Relaxed structures: CdAl7

The amount of Zn in CdAl7 was varied, by putting it in place of one Al atom (site 4 of 5) in cells of 48, 32 and 16 atoms. In each cell the atoms and the lattice relaxed.

Zn substituting for Al (site 4 of 5) in CdAl7 (P2/m), 2.38% Zn, relaxed in PBE (GPAW):
{"group": "C2/m", "cell": {"a": 9.953, "b": 17.256, "c": 10.348, "beta": 109.57}, "sites": [["Al", "2a", 0, 0, 0], ["Al", "2b", 0, 0.5, 0], ["Al", "2d", 0, 0.5, 0.5], ["Al", "4f", 0.25, 0.25, 0.5], ["Al", "4g", 0, 0.1668, 0], ["Al", "4g", 0, 0.3336, 0], ["Al", "4h", 0, 0.1661, 0.5], ["Al", "4h", 0, 0.3332, 0.5], ["Al", "4i", 0.2476, 0, 0.7388], ["Al", "4i", 0.2489, 0.5, 0.7398], ["Al", "8j", 0.0031, 0.0832, 0.2548], ["Al", "8j", 0.0032, 0.25, 0.2543], ["Al", "8j", 0.0035, 0.4168, 0.2545], ["Al", "8j", 0.2491, 0.1667, 0.7401], ["Al", "8j", 0.2492, 0.3332, 0.7398], ["Al", "8j", 0.2494, 0.0832, 0.4999], ["Cd", "4e", 0.25, 0.25, 0], ["Cd", "8j", 0.2499, 0.0833, 0.0003], ["Zn", "2c", 0, 0, 0.5]]}

Zn substituting for Al (site 4 of 5) in CdAl7 (P2/m), 3.57% Zn, relaxed in PBE (GPAW):
{"group": "C2/m", "cell": {"a": 10.042, "b": 11.721, "c": 9.895, "beta": 106.91}, "sites": [["Al", "2a", 0, 0, 0], ["Al", "2b", 0, 0.5, 0], ["Al", "2d", 0, 0.5, 0.5], ["Al", "4g", 0, 0.2498, 0], ["Al", "4h", 0, 0.2503, 0.5], ["Al", "4i", 0.2429, 0, 0.7379], ["Al", "4i", 0.2443, 0.5, 0.7391], ["Al", "8j", 0.0083, 0.3753, 0.2548], ["Al", "8j", 0.0086, 0.1242, 0.2569], ["Al", "8j", 0.2447, 0.2504, 0.7385], ["Al", "8j", 0.2499, 0.3754, 0.4997], ["Cd", "8j", 0.2495, 0.125, 0.9991], ["Zn", "2c", 0, 0, 0.5]]}

Zn substituting for Al (site 4 of 5) in CdAl7 (P2/m), 7.14% Zn, relaxed in PBE (GPAW):
16
Lattice="-4.9904 2.8731 0.0335 -4.9904 -2.8731 0.0335 3.2709 0 9.6923" pbc="T T T"
Cd -4.99 -1.437 0.034
Al -2.495 0 0.017
Cd -4.99 1.437 0.034
Al -7.486 0 0.05
Al -1.712 -1.434 2.481
Al 0.811 0 2.529
Al -1.712 1.434 2.481
Al -4.176 0 2.554
Al -3.355 -1.437 4.88
Al -5.85 0 4.896
Zn -0.86 0 4.863
Al -3.355 1.437 4.88
Al -7.524 0 7.239
Al -2.53 0 7.197
Al -4.998 -1.439 7.279
Al -4.998 1.439 7.279
